Relaxed structures from a DFT study of I on Se's site in InSe (R3m)

They can include metastable forms and reference structures, such as a clean host or a free molecule. Learned potentials proposed many of the starting structures, and made any amorphous part.

A periodic cell (IIn24Se23, charge +1), relaxed in r2SCAN+rVV10:
48
Lattice="-8.0384 2.3205 -8.4174 -2.0096 -8.1217 -8.4174 -10.048 1.1602 8.4174" pbc="T T T"
In -10.041 -5.817 -14.12
Se -10.041 -3.505 -12.828
Se -6.003 -5.814 -9.753
Se -8.027 -2.316 -9.754
I -10.047 -5.817 -9.726
Se -12.066 -2.326 -9.749
In -16.112 -4.645 -8.469
In -10.047 -1.184 -8.455
In -12.309 -4.524 -8.339
In -7.79 -4.512 -8.347
In -4.011 -4.654 -5.675
In -16.075 -4.649 -5.677
In -10.039 -1.186 -5.668
In -6.019 -1.163 -5.677
In -12.089 -4.638 -5.564
In -7.991 -4.634 -5.573
In -14.05 -1.173 -5.647
Se -14.097 -5.827 -4.355
Se -10.036 -5.811 -4.393
Se -5.989 -5.825 -4.355
Se -16.066 -2.335 -4.392
Se -8.019 -2.301 -4.364
Se -4.022 -2.337 -4.395
Se -14.033 1.137 -4.351
Se -10.038 1.146 -4.419
Se -6.025 1.153 -4.406
Se -12.039 -2.309 -4.346
Se -12.055 -4.667 -1.339
Se -8.03 -4.64 -1.315
Se -14.067 -1.167 -1.318
Se -10.071 -1.191 -1.323
Se -6.033 -1.176 -1.313
Se -2.037 -1.189 -1.32
Se -16.086 2.32 -1.35
Se -12.086 2.3 -1.329
In -14.036 -3.491 -0.049
In -10.064 -3.526 -0.042
In -6.022 -3.492 -0.026
In -16.067 0.021 -0.05
In -12.069 -0.015 -0.026
In -4.022 -0.006 -0.032
In -8.062 -0.293 0.095
In -10.038 -3.496 2.749
In -12.06 -0.014 2.763
In -4.019 -0.003 2.753
In -8.046 -0.053 2.87
Se -10.079 -1.198 4.071
In -10.066 1.133 8.352

A periodic cell (IIn24Se23, charge -1), relaxed in r2SCAN+rVV10:
48
Lattice="-8.0384 2.3205 -8.4174 -2.0096 -8.1217 -8.4174 -10.048 1.1602 8.4174" pbc="T T T"
In -10.033 -5.736 -14.121
Se -9.958 -3.425 -12.878
Se -11.987 -2.451 -9.773
I -10.045 -5.951 -9.698
Se -6.075 -5.804 -9.679
Se -8.035 -2.361 -9.681
In -16.105 -4.663 -8.49
In -13.982 -1.203 -8.516
In -10.073 -1.218 -8.424
In -12.178 -4.626 -8.307
In -7.95 -4.603 -8.287
In -16.064 -4.592 -5.717
In -3.969 -4.629 -5.669
In -6 -1.118 -5.671
In -14.058 -1.039 -5.745
In -10.063 -1.153 -5.631
In -12.041 -4.577 -5.516
In -8.064 -4.594 -5.498
Se -16.059 -2.259 -4.502
Se -14.105 -5.802 -4.409
Se -5.985 -5.787 -4.39
Se -4.012 -2.307 -4.405
Se -7.996 -2.217 -4.355
Se -14.072 1.216 -4.387
Se -10.024 1.202 -4.431
Se -6.007 1.215 -4.435
Se -12.082 -2.241 -4.342
Se -10.056 -5.546 -4.09
Se -12.211 -4.742 -1.431
Se -10.084 -1.195 -1.36
Se -5.981 -1.207 -1.378
Se -8.027 -4.674 -1.328
Se -14.081 -1.178 -1.306
Se -2.044 -1.231 -1.294
Se -16.1 2.289 -1.33
Se -12.051 2.294 -1.281
In -10.189 -3.578 -0.183
In -0.044 -0.042 -0.063
In -14.079 -3.503 -0.035
In -12.024 -0.062 -0.039
In -4.077 -0.052 -0.036
In -16.067 -0.01 -0.03
In -8.047 -1.295 0.494
In -9.942 -3.33 2.58
In -12.019 -0.018 2.747
In -4.046 0.009 2.748
In -8.024 0.356 2.738
Se -10.013 -1.118 4.021

A periodic cell (IIn24Se23, atomic moments summing to 0.5 μB), relaxed in r2SCAN+rVV10:
48
Lattice="-8.0384 2.3205 -8.4174 -2.0096 -8.1217 -8.4174 -10.048 1.1602 8.4174" pbc="T T T"
In -10.04 -5.773 -14.119
Se -10.008 -3.467 -12.834
Se -12.04 -2.372 -9.753
Se -6.027 -5.809 -9.713
Se -8.043 -2.344 -9.727
I -10.051 -5.96 -9.618
In -16.106 -4.654 -8.492
In -10.061 -1.195 -8.442
In -12.245 -4.569 -8.332
In -7.871 -4.562 -8.325
In -16.068 -4.616 -5.705
In -3.991 -4.636 -5.67
In -10.056 -1.167 -5.65
In -14.054 -1.095 -5.71
In -6.016 -1.137 -5.674
In -12.072 -4.604 -5.55
In -8.025 -4.607 -5.542
Se -16.06 -2.29 -4.457
Se -14.103 -5.807 -4.372
Se -5.989 -5.8 -4.365
Se -8.013 -2.255 -4.353
Se -4.017 -2.311 -4.401
Se -10.035 1.176 -4.423
Se -6.014 1.19 -4.422
Se -10.05 -5.682 -4.255
Se -12.07 -2.277 -4.348
Se -14.03 1.156 -4.331
Se -12.096 -4.685 -1.384
Se -8.032 -4.661 -1.351
Se -10.098 -1.175 -1.38
Se -5.971 -1.176 -1.402
Se -14.082 -1.169 -1.309
Se -2.029 -1.201 -1.307
Se -16.094 2.303 -1.347
Se -12.067 2.299 -1.319
In -10.078 -3.516 -0.111
In -6.02 -3.476 -0.078
In -14.038 -3.499 -0.044
In -16.082 0.004 -0.044
In -12.052 -0.03 -0.04
In -4.042 -0.03 -0.034
In -8.035 -0.86 0.278
In -10.018 -3.434 2.673
In -12.041 0.002 2.751
In -4.038 0.01 2.755
In -8.029 0.085 2.889
Se -10.074 -1.18 4.061
In -10.068 1.143 8.351

A periodic cell (IIn24Se23, charge +1), relaxed in r2SCAN+rVV10:
48
Lattice="-8.0384 2.3205 -8.4174 -2.0096 -8.1217 -8.4174 -10.048 1.1602 8.4174" pbc="T T T"
In -10.058 -5.811 -14.038
Se -10.04 -3.494 -12.751
Se -10.052 -5.801 -9.704
Se -6.004 -5.807 -9.73
Se -12.048 -2.292 -9.737
Se -8.035 -2.29 -9.729
In -12.096 -4.621 -8.523
In -8.014 -4.621 -8.517
In -16.083 -4.641 -8.415
In -10.043 -1.159 -8.427
In -8.045 2.312 -8.405
In -12.299 -4.517 -5.748
In -7.79 -4.495 -5.744
In -16.11 -4.635 -5.625
In -3.974 -4.637 -5.637
In -14.059 -1.157 -5.642
In -10.039 -1.167 -5.638
In -5.996 -1.129 -5.628
I -10.034 -5.818 -4.365
Se -5.992 -5.802 -4.355
Se -16.066 -2.31 -4.36
Se -3.994 -2.315 -4.363
Se -10.064 1.15 -4.359
Se -14.06 1.161 -4.36
Se -14.089 -5.809 -4.347
Se -12.056 -2.316 -4.344
Se -8.01 -2.296 -4.339
Se -6.035 1.168 -4.328
Se -12.063 -4.656 -1.272
Se -8.039 -4.64 -1.27
Se -14.078 -1.16 -1.288
Se -10.085 -1.195 -1.334
Se -6.004 -1.177 -1.331
Se -2.005 -1.162 -1.282
Se -16.081 2.323 -1.27
Se -12.093 2.313 -1.32
In -8.052 -0.049 -0.138
In -14.064 -3.475 -0.008
In -10.059 -3.49 -0.002
In -6.02 -3.48 -0.021
In -16.076 0.003 -0.003
In -12.063 -0.002 -0.031
In -4.019 0.001 -0.027
In -8.047 -0.288 2.638
In -10.062 -3.504 2.789
In -12.05 0.002 2.757
In -4.017 0.003 2.76
Se -10.056 -1.168 4.064

A periodic cell (IIn24Se23, charge -1), relaxed in r2SCAN+rVV10:
48
Lattice="-8.0384 2.3205 -8.4174 -2.0096 -8.1217 -8.4174 -10.048 1.1602 8.4174" pbc="T T T"
In -10.085 -5.808 -14.044
Se -10.193 -3.52 -12.725
Se -10.046 -5.57 -9.922
Se -6.022 -5.787 -9.716
Se -12.151 -2.176 -9.704
Se -8.036 -2.21 -9.731
In -8.054 -4.568 -8.555
In -12.048 -4.526 -8.564
In -16.066 -4.593 -8.404
In -10.095 -1.125 -8.444
In -12.12 -4.615 -5.766
In -7.911 -4.572 -5.767
In -4.02 -4.607 -5.686
In -16.068 -4.655 -5.627
In -18.196 -1.236 -5.561
In -10.048 -1.194 -5.642
In -5.999 -1.129 -5.644
In -12.1 2.276 -5.63
In -13.907 -1.265 -5.513
I -9.995 -5.969 -4.394
Se -14.028 -5.827 -4.407
Se -6.023 -5.79 -4.41
Se -16.076 -2.35 -4.353
Se -7.999 -2.323 -4.387
Se -4.005 -2.3 -4.394
Se -10.054 1.121 -4.358
Se -6.035 1.179 -4.356
Se -13.989 1.085 -4.279
Se -11.895 -2.474 -4.242
Se -12.044 -4.612 -1.282
Se -14.086 -1.12 -1.307
Se -10.021 -1.124 -1.297
Se -6.078 -1.07 -1.255
Se -2.01 -1.115 -1.272
Se -16.07 2.375 -1.264
Se -12.074 2.364 -1.304
Se -8.036 -4.572 -1.191
In -12.031 0.014 -0.06
In -12.065 -6.909 0.004
In -14.059 -3.448 -0.048
In -4.052 0.015 -0.003
In -16.069 0.053 -0.009
In -8.091 0.348 0.047
In -10.039 -3.386 0.075
In -6.132 -3.299 0.147
In -8.001 -1.336 2.268
In -12.003 -0.04 2.731
Se -10.087 -1.199 4.077

A periodic cell (IIn24Se23, atomic moments summing to 0.5 μB), relaxed in r2SCAN+rVV10:
48
Lattice="-8.0384 2.3205 -8.4174 -2.0096 -8.1217 -8.4174 -10.048 1.1602 8.4174" pbc="T T T"
In -10.047 -5.811 -14.02
Se -10.008 -3.498 -12.737
Se -10.143 -5.87 -9.859
Se -6.025 -5.802 -9.736
Se -12.056 -2.307 -9.731
Se -8.034 -2.298 -9.743
In -12.089 -4.67 -8.57
In -8.139 -4.683 -8.537
In -16.111 -4.657 -8.409
In -4.066 -4.658 -8.378
In -10.033 -1.179 -8.441
In -6.061 -1.19 -8.376
In -8.044 2.311 -8.39
In -7.322 -4.228 -5.917
In -12.211 -4.555 -5.789
In -14.058 -1.171 -5.662
In -10.021 -1.183 -5.656
In -16.083 -4.635 -5.622
In -3.995 -4.644 -5.593
In -18.091 -1.18 -5.62
In -6.011 -1.126 -5.588
Se -14.039 -5.795 -4.375
I -9.917 -5.742 -4.444
Se -16.051 -2.309 -4.364
Se -12.056 -2.339 -4.394
Se -14.07 1.144 -4.399
Se -10.077 1.137 -4.39
Se -5.962 -5.854 -4.274
Se -3.98 -2.302 -4.342
Se -8.042 -2.238 -4.282
Se -6.005 1.203 -4.311
Se -12.081 -4.662 -1.253
Se -8.054 -4.651 -1.256
Se -10.115 -1.213 -1.324
Se -6.004 -1.174 -1.31
Se -2.013 -1.158 -1.254
Se -16.101 2.308 -1.257
Se -12.132 2.289 -1.313
Se -14.102 -1.183 -1.241
In -8.076 -0.034 -0.155
In -10.08 -3.502 0.008
In -6.026 -3.487 -0.028
In -12.081 -0.018 -0.015
In -4.029 0.03 -0.017
In -8.037 -0.203 2.626
In -12.043 0 2.77
In -4.019 0.031 2.766
Se -10.023 -1.154 4.048

A periodic cell (IIn24Se23, atomic moments summing to 0.5 μB), relaxed in r2SCAN+rVV10:
48
Lattice="-8.0384 2.3205 -8.4174 -2.0096 -8.1217 -8.4174 -10.048 1.1602 8.4174" pbc="T T T"
In -10.028 -5.784 -14.152
Se -10.011 -3.455 -12.888
I -10.24 -5.883 -10.066
Se -5.998 -5.768 -9.807
Se -8.017 -2.35 -9.765
Se -12.067 -2.304 -9.76
In -16.142 -4.63 -8.489
In -10.016 -1.199 -8.492
In -7.954 -4.649 -8.371
In -12.253 -4.548 -8.404
In -16.054 -4.605 -5.701
In -4.046 -4.633 -5.687
In -10.023 -1.172 -5.715
In -6.051 -1.159 -5.675
In -14.051 -1.134 -5.706
In -12.001 -4.618 -5.622
In -7.748 -4.446 -5.586
Se -9.907 -5.704 -4.478
Se -10.063 1.171 -4.523
Se -14.044 -5.778 -4.416
Se -16.052 -2.285 -4.433
Se -12.048 -2.283 -4.416
Se -4.017 -2.309 -4.416
Se -14.043 1.184 -4.444
Se -6 1.2 -4.442
Se -5.905 -5.872 -4.275
Se -8.057 -2.141 -4.262
Se -12.054 -4.646 -1.351
Se -10.1 -1.177 -1.354
Se -16.096 2.312 -1.363
Se -8.036 -4.629 -1.347
Se -14.08 -1.155 -1.319
Se -2.031 -1.182 -1.326
Se -6.028 -1.139 -1.349
Se -12.12 2.32 -1.328
In -14.07 -3.482 -0.057
In -10.062 -3.497 -0.077
In -6.034 -3.46 -0.075
In -4.023 0.059 -0.089
In -8.077 -0.18 -0.013
In -16.099 -0.008 -0.047
In -12.084 -0.001 -0.039
In -10.016 -3.434 2.71
In -12.05 0.013 2.746
In -4.024 0.065 2.688
In -8.005 0.079 2.763
Se -10.011 -1.121 4.002
In -10.057 1.151 8.322

A periodic cell (IIn64Se63, charge +1), relaxed in r2SCAN+rVV10:
128
Lattice="-16.0767 0 0 -8.0384 -13.9229 0 -8.0384 -4.641 16.8348" pbc="T T T"
In -24.111 -13.922 2.72
In -20.09 -13.918 2.746
In -12.064 -13.918 2.744
In -22.098 -10.44 2.746
In -10.051 -10.439 2.746
In -18.084 -3.491 2.744
In -14.065 -3.485 2.746
In -16.073 -13.92 2.757
In -18.083 -10.441 2.758
In -14.066 -10.442 2.758
In -20.092 -6.96 2.757
In -16.076 -6.962 2.758
In -12.056 -6.961 2.758
In -8.038 -6.959 2.757
In -10.044 -3.483 2.757
In -6.029 -3.482 2.756
Se -20.096 -11.604 4.027
Se -16.075 -11.602 4.031
Se -12.053 -11.604 4.026
Se -8.037 -11.607 4.009
Se -18.085 -8.122 4.032
Se -14.066 -8.122 4.03
Se -10.045 -8.126 4.029
Se -6.027 -8.124 4.026
Se -16.074 -4.638 4.026
Se -12.059 -4.638 4.029
Se -8.036 -4.641 4.035
Se -4.016 -4.639 4.029
Se -14.068 -1.158 4.01
Se -10.048 -1.159 4.025
Se -6.024 -1.161 4.028
Se -2.006 -1.16 4
I -24.117 -13.926 7.105
Se -20.076 -13.925 7.113
Se -16.077 -13.93 7.099
Se -12.085 -13.925 7.118
Se -22.098 -10.423 7.112
Se -18.088 -10.44 7.119
Se -14.069 -10.439 7.118
Se -10.059 -10.428 7.114
Se -20.105 -6.954 7.099
Se -16.078 -6.961 7.12
Se -12.062 -6.963 7.114
Se -8.044 -6.971 7.123
Se -18.104 -3.502 7.121
Se -14.063 -3.494 7.12
Se -10.061 -3.478 7.123
Se -6.029 -3.479 7.123
In -18.052 -12.758 8.391
In -14.106 -12.755 8.393
In -20.078 -9.251 8.39
In -16.077 -9.28 8.394
In -12.076 -9.263 8.4
In -8.041 -9.279 8.406
In -18.103 -5.836 8.397
In -14.061 -5.825 8.402
In -10.052 -5.802 8.396
In -6.036 -5.803 8.392
In -12.057 -2.322 8.409
In -8.046 -2.321 8.392
In -4.032 -2.325 8.41
In -21.863 -12.622 8.509
In -10.295 -12.625 8.514
In -16.085 -2.603 8.522
In -28.145 -16.248 11.195
In -20.088 -16.246 11.194
In -16.081 -16.241 11.177
In -18.073 -12.756 11.181
In -14.081 -12.761 11.183
In -24.113 -9.272 11.191
In -20.086 -9.272 11.18
In -16.073 -9.278 11.18
In -12.069 -9.267 11.19
In -22.108 -5.803 11.177
In -18.093 -5.812 11.187
In -14.062 -5.817 11.191
In -10.05 -5.801 11.181
In -24.119 -16.281 11.292
In -26.159 -12.745 11.284
In -22.07 -12.743 11.279
Se -24.113 -13.92 12.455
Se -20.063 -13.932 12.482
Se -16.08 -13.926 12.458
Se -12.09 -13.936 12.485
Se -22.099 -10.41 12.481
Se -18.083 -10.438 12.451
Se -14.069 -10.444 12.455
Se -10.052 -10.409 12.48
Se -20.103 -6.962 12.459
Se -16.08 -6.961 12.458
Se -12.052 -6.957 12.47
Se -8.04 -6.955 12.456
Se -18.117 -3.501 12.489
Se -14.041 -3.501 12.485
Se -10.043 -3.484 12.457
Se -6.039 -3.485 12.453
Se -28.131 -16.242 15.527
Se -24.115 -16.243 15.535
Se -20.097 -16.243 15.527
Se -16.077 -16.236 15.522
Se -26.123 -12.764 15.535
Se -22.105 -12.763 15.538
Se -18.086 -12.758 15.53
Se -14.068 -12.76 15.534
Se -24.114 -9.285 15.527
Se -20.091 -9.285 15.53
Se -16.078 -9.283 15.531
Se -12.062 -9.284 15.531
Se -22.099 -5.806 15.523
Se -18.083 -5.805 15.535
Se -14.07 -5.805 15.53
Se -10.054 -5.806 15.521
In -26.126 -15.084 16.807
In -22.103 -15.086 16.807
In -18.087 -15.08 16.797
In -14.065 -15.083 16.798
In -24.115 -11.599 16.808
In -20.092 -11.601 16.807
In -16.078 -11.6 16.806
In -12.058 -11.602 16.806
In -22.103 -8.125 16.797
In -18.084 -8.126 16.807
In -14.07 -8.124 16.805
In -10.048 -8.125 16.795
In -20.094 -4.639 16.797
In -16.075 -4.643 16.807
In -12.059 -4.641 16.795
In -8.037 -4.64 16.775

A periodic cell (IIn64Se63, charge -1), relaxed in r2SCAN+rVV10:
128
Lattice="-16.0767 0 0 -8.0384 -13.9229 0 -8.0384 -4.641 16.8348" pbc="T T T"
In -24.119 -13.927 2.714
In -20.096 -13.925 2.721
In -16.08 -13.921 2.742
In -12.069 -13.925 2.724
In -22.113 -10.452 2.719
In -18.096 -10.445 2.743
In -14.068 -10.448 2.744
In -10.052 -10.45 2.719
In -16.083 -6.962 2.748
In -8.046 -6.967 2.732
In -18.095 -3.498 2.744
In -14.07 -3.498 2.743
In -10.05 -3.487 2.744
In -6.036 -3.485 2.744
In -20.118 -6.963 2.757
In -12.046 -6.961 2.758
Se -20.109 -11.61 4.005
Se -16.084 -11.601 4.016
Se -12.054 -11.61 4.006
Se -8.044 -11.609 3.99
Se -18.096 -8.124 4.012
Se -14.069 -8.126 4.009
Se -10.04 -8.143 4.011
Se -6.051 -8.143 4.008
Se -8.043 -4.652 4.016
Se -16.082 -4.644 4.022
Se -12.057 -4.64 4.024
Se -4.032 -4.642 4.023
Se -14.069 -1.163 3.987
Se -10.056 -1.159 4.01
Se -6.032 -1.16 4.014
Se -2.017 -1.162 3.987
Se -20.201 -7.052 6.986
Se -11.977 -7.047 6.997
Se -18.133 -3.53 7.04
Se -14.026 -3.531 7.047
I -24.12 -14.081 7.131
Se -16.079 -13.942 7.111
Se -22.121 -10.502 7.15
Se -18.103 -10.472 7.105
Se -14.056 -10.475 7.103
Se -10.043 -10.496 7.146
Se -16.078 -7.014 7.08
Se -8.047 -6.991 7.119
Se -10.052 -3.492 7.12
Se -6.033 -3.491 7.12
Se -20.104 -13.939 7.16
Se -12.054 -13.941 7.159
In -18.194 -5.887 8.273
In -13.983 -5.878 8.293
In -18.074 -12.78 8.394
In -14.083 -12.782 8.394
In -24.12 -9.301 8.405
In -20.108 -9.287 8.372
In -16.078 -9.309 8.355
In -12.058 -9.286 8.374
In -22.1 -5.826 8.365
In -10.07 -5.826 8.367
In -20.047 -2.387 8.387
In -12.112 -2.385 8.39
In -8.043 -2.347 8.387
In -22.002 -12.746 8.533
In -10.16 -12.739 8.529
In -16.085 -3.595 8.898
In -18.028 -5.684 11.046
In -16.075 -9.259 11.133
In -14.099 -5.699 11.071
In -28.095 -16.254 11.174
In -20.14 -16.256 11.176
In -16.08 -16.238 11.165
In -24.111 -15.903 11.172
In -18.086 -12.745 11.175
In -14.067 -12.747 11.175
In -24.113 -9.251 11.188
In -20.067 -9.193 11.157
In -12.083 -9.205 11.161
In -22.061 -5.797 11.154
In -10.085 -5.798 11.157
In -26.097 -12.716 11.315
In -22.137 -12.72 11.318
Se -16.077 -6.923 12.344
Se -16.078 -13.913 12.441
Se -18.082 -10.413 12.419
Se -14.071 -10.418 12.423
Se -20.048 -6.902 12.433
Se -12.091 -6.915 12.443
Se -8.035 -6.917 12.411
Se -14.094 -3.451 12.448
Se -10.052 -3.473 12.423
Se -6.028 -3.472 12.419
Se -18.06 -3.446 12.443
Se -20.079 -13.92 12.453
Se -12.076 -13.919 12.453
Se -22.066 -10.343 12.457
Se -10.08 -10.344 12.462
Se -24.119 -13.674 12.741
Se -28.136 -16.24 15.507
Se -24.121 -16.235 15.524
Se -20.106 -16.241 15.508
Se -16.085 -16.246 15.5
Se -26.147 -12.75 15.546
Se -18.089 -12.756 15.514
Se -14.078 -12.758 15.517
Se -24.12 -9.281 15.523
Se -20.091 -9.282 15.528
Se -16.082 -9.272 15.516
Se -12.074 -9.282 15.53
Se -22.105 -5.811 15.509
Se -18.082 -5.8 15.511
Se -14.081 -5.799 15.508
Se -10.058 -5.81 15.516
Se -22.096 -12.751 15.552
In -26.136 -15.083 16.794
In -22.107 -15.087 16.796
In -18.094 -15.085 16.771
In -14.074 -15.088 16.771
In -24.124 -11.598 16.799
In -20.083 -11.597 16.812
In -16.085 -11.594 16.784
In -12.084 -11.598 16.812
In -22.106 -8.127 16.791
In -18.087 -8.112 16.794
In -14.079 -8.109 16.794
In -10.058 -8.129 16.794
In -20.096 -4.641 16.77
In -16.081 -4.638 16.79
In -12.071 -4.641 16.773
In -8.041 -4.645 16.768

A periodic cell (IIn64Se63, atomic moments summing to 0.5 μB), relaxed in r2SCAN+rVV10:
128
Lattice="-16.0767 0 0 -8.0384 -13.9229 0 -8.0384 -4.641 16.8348" pbc="T T T"
In -24.105 -13.907 2.73
In -20.08 -13.906 2.741
In -12.057 -13.907 2.742
In -22.092 -10.429 2.743
In -10.038 -10.43 2.746
In -18.079 -3.477 2.749
In -16.066 -13.909 2.754
In -18.077 -10.431 2.754
In -14.059 -10.432 2.755
In -12.041 -6.951 2.756
In -20.091 -6.949 2.756
In -16.069 -6.948 2.757
In -8.032 -6.949 2.753
In -14.056 -3.472 2.75
In -10.036 -3.473 2.753
In -6.024 -3.471 2.752
Se -20.088 -11.593 4.022
Se -16.069 -11.592 4.028
Se -12.046 -11.593 4.021
Se -8.026 -11.592 4.013
Se -18.08 -8.112 4.024
Se -14.055 -8.111 4.022
Se -10.035 -8.118 4.028
Se -6.024 -8.116 4.023
Se -16.067 -4.628 4.026
Se -12.045 -4.631 4.023
Se -8.03 -4.633 4.03
Se -4.015 -4.629 4.023
Se -6.019 -1.15 4.025
Se -14.055 -1.144 4.006
Se -10.04 -1.15 4.022
Se -2.003 -1.147 4.003
Se -14.006 -3.497 7.047
Se -20.082 -13.926 7.142
Se -16.08 -13.931 7.113
Se -12.075 -13.93 7.136
Se -22.111 -10.462 7.133
Se -18.091 -10.453 7.118
Se -14.067 -10.454 7.117
Se -10.052 -10.462 7.132
Se -20.139 -7.002 7.068
Se -16.081 -6.988 7.087
Se -12.034 -6.993 7.075
Se -8.047 -6.982 7.122
Se -18.15 -3.51 7.053
Se -10.048 -3.485 7.129
Se -6.037 -3.485 7.129
I -24.116 -14.062 7.175
In -18.119 -5.836 8.339
In -14.056 -5.819 8.35
In -18.062 -12.761 8.402
In -14.094 -12.765 8.399
In -20.093 -9.274 8.389
In -16.076 -9.283 8.379
In -12.068 -9.269 8.386
In -8.043 -9.29 8.407
In -10.061 -5.815 8.384
In -6.03 -5.818 8.381
In -20.083 -2.348 8.4
In -12.073 -2.345 8.401
In -8.043 -2.328 8.396
In -21.943 -12.688 8.515
In -10.216 -12.692 8.509
In -16.078 -3.192 8.706
In -18.074 -5.757 11.125
In -14.078 -5.76 11.136
In -28.117 -16.249 11.189
In -20.112 -16.243 11.191
In -16.078 -16.232 11.18
In -18.074 -12.748 11.191
In -14.079 -12.748 11.188
In -24.115 -9.264 11.196
In -16.073 -9.263 11.165
In -20.085 -9.245 11.18
In -12.073 -9.242 11.176
In -22.095 -5.8 11.17
In -10.058 -5.795 11.174
In -24.118 -16.149 11.3
In -26.131 -12.735 11.289
In -22.096 -12.729 11.296
Se -18.082 -10.423 12.444
Se -14.07 -10.426 12.447
Se -20.081 -6.936 12.444
Se -16.08 -6.937 12.407
Se -8.038 -6.942 12.445
Se -10.046 -3.474 12.444
Se -6.033 -3.478 12.439
Se -20.069 -13.922 12.476
Se -16.076 -13.917 12.464
Se -12.083 -13.926 12.469
Se -22.09 -10.384 12.482
Se -10.067 -10.387 12.473
Se -12.068 -6.937 12.452
Se -18.107 -3.49 12.494
Se -14.048 -3.485 12.494
Se -24.113 -13.81 12.582
Se -28.127 -16.232 15.525
Se -24.107 -16.234 15.531
Se -20.088 -16.233 15.527
Se -16.072 -16.228 15.518
Se -22.095 -12.751 15.543
Se -26.125 -12.749 15.542
Se -18.08 -12.749 15.526
Se -14.063 -12.749 15.53
Se -24.11 -9.272 15.529
Se -20.087 -9.272 15.532
Se -16.072 -9.272 15.522
Se -12.057 -9.271 15.53
Se -22.097 -5.796 15.518
Se -18.077 -5.795 15.525
Se -14.067 -5.795 15.523
Se -10.045 -5.794 15.521
In -26.119 -15.075 16.801
In -22.095 -15.077 16.802
In -18.078 -15.07 16.794
In -14.06 -15.073 16.792
In -24.109 -11.588 16.804
In -20.081 -11.589 16.806
In -16.072 -11.588 16.799
In -12.058 -11.587 16.805
In -22.098 -8.11 16.797
In -18.075 -8.111 16.8
In -14.067 -8.11 16.799
In -10.044 -8.111 16.796
In -20.088 -4.631 16.788
In -16.07 -4.634 16.799
In -12.056 -4.634 16.789
In -8.03 -4.629 16.779

A periodic cell (IIn24Se23, charge +1), relaxed in HSE06:
48
Lattice="-8.0384 2.3205 -8.4174 -2.0096 -8.1217 -8.4174 -10.048 1.1602 8.4174" pbc="T T T"
In -10.04 -5.816 -14.123
Se -10.039 -3.504 -12.852
I -10.048 -5.818 -9.703
Se -6.005 -5.815 -9.729
Se -12.067 -2.327 -9.726
Se -8.028 -2.317 -9.73
In -16.114 -4.646 -8.466
In -10.049 -1.185 -8.452
In -12.31 -4.525 -8.337
In -7.792 -4.513 -8.344
In -4.01 -4.652 -5.678
In -16.074 -4.648 -5.679
In -10.038 -1.185 -5.67
In -6.018 -1.162 -5.679
In -12.088 -4.636 -5.567
In -7.99 -4.634 -5.576
In -14.049 -1.172 -5.65
Se -14.095 -5.826 -4.379
Se -10.034 -5.81 -4.417
Se -5.987 -5.824 -4.379
Se -16.063 -2.334 -4.416
Se -12.037 -2.308 -4.37
Se -8.017 -2.3 -4.388
Se -4.02 -2.336 -4.419
Se -14.031 1.138 -4.375
Se -10.036 1.146 -4.443
Se -6.023 1.154 -4.43
Se -12.057 -4.668 -1.315
Se -8.032 -4.641 -1.291
Se -14.069 -1.168 -1.294
Se -10.073 -1.192 -1.299
Se -6.034 -1.177 -1.29
Se -2.038 -1.19 -1.296
Se -16.088 2.319 -1.327
Se -12.088 2.3 -1.305
In -14.038 -3.492 -0.046
In -10.066 -3.528 -0.039
In -6.023 -3.493 -0.024
In -16.068 0.02 -0.047
In -12.071 -0.016 -0.023
In -4.024 -0.007 -0.029
In -8.063 -0.294 0.097
In -10.036 -3.495 2.746
In -12.059 -0.013 2.76
In -4.018 -0.002 2.75
In -8.045 -0.052 2.867
Se -10.077 -1.198 4.047
In -10.067 1.132 8.355

A periodic cell (IIn24Se23, net moment 1 μB), relaxed in HSE06:
48
Lattice="-8.0384 2.3205 -8.4174 -2.0096 -8.1217 -8.4174 -10.048 1.1602 8.4174" pbc="T T T"
In -10.038 -5.773 -14.122
Se -10.012 -3.472 -12.853
Se -6.025 -5.802 -9.691
Se -12.042 -2.376 -9.73
Se -8.04 -2.342 -9.697
I -10.048 -5.93 -9.64
In -16.109 -4.655 -8.482
In -10.065 -1.197 -8.437
In -12.237 -4.572 -8.33
In -7.875 -4.564 -8.324
In -16.072 -4.618 -5.702
In -3.99 -4.641 -5.672
In -10.052 -1.16 -5.653
In -14.062 -1.096 -5.711
In -6.018 -1.135 -5.677
In -12.072 -4.602 -5.556
In -8.019 -4.603 -5.55
Se -16.064 -2.292 -4.476
Se -14.1 -5.808 -4.402
Se -5.989 -5.802 -4.393
Se -12.066 -2.273 -4.379
Se -8.014 -2.257 -4.378
Se -4.017 -2.315 -4.432
Se -14.03 1.162 -4.357
Se -10.029 1.18 -4.444
Se -6.018 1.19 -4.441
Se -10.043 -5.689 -4.295
Se -10.104 -1.183 -1.353
Se -5.966 -1.182 -1.376
Se -12.101 -4.683 -1.35
Se -8.036 -4.667 -1.325
Se -14.075 -1.17 -1.285
Se -2.032 -1.2 -1.278
Se -16.096 2.302 -1.318
Se -12.068 2.304 -1.288
In -10.079 -3.519 -0.101
In -6.025 -3.481 -0.073
In -14.041 -3.495 -0.037
In -16.074 0.001 -0.04
In -12.05 -0.027 -0.032
In -4.045 -0.022 -0.03
In -8.034 -0.866 0.281
In -10.022 -3.435 2.678
In -12.037 -0.003 2.75
In -4.033 0.007 2.753
In -8.03 0.082 2.875
Se -10.068 -1.177 4.041
In -10.071 1.143 8.355
